Relaxed structures: SnI2

In SnI2, every Sn atom was replaced by Ge or Pb. Each began in the structure of SnI2, and the atoms and the lattice relaxed within its symmetry.

SnI2 (P42/mnm), relaxed in PBE (Quantum ESPRESSO):
{"group": "P4_2/mnm", "cell": {"a": 7.62, "c": 4.707}, "sites": [["I", "4f", 0.2014, 0.7986, 0.5], ["Sn", "2a", 0, 0, 0]]}

GeI2 (P42/mnm), unstable to distortion according to a learned potential, relaxed in PBE (Quantum ESPRESSO):
{"group": "P4_2/mnm", "cell": {"a": 7.221, "c": 4.412}, "sites": [["Ge", "2a", 0, 0, 0], ["I", "4f", 0.2011, 0.7989, 0.5]]}

PbI2 (P42/mnm), relaxed in PBE (Quantum ESPRESSO):
{"group": "P4_2/mnm", "cell": {"a": 7.692, "c": 4.861}, "sites": [["I", "4f", 0.1992, 0.8008, 0.5], ["Pb", "2a", 0, 0, 0]]}

GeI2 (P42/mnm), held on the lattice of SnI2, relaxed in PBE (Quantum ESPRESSO):
{"group": "P4_2/mnm", "cell": {"a": 7.62, "c": 4.706}, "sites": [["Ge", "2a", 0, 0, 0], ["I", "4f", 0.1904, 0.8096, 0.5]]}
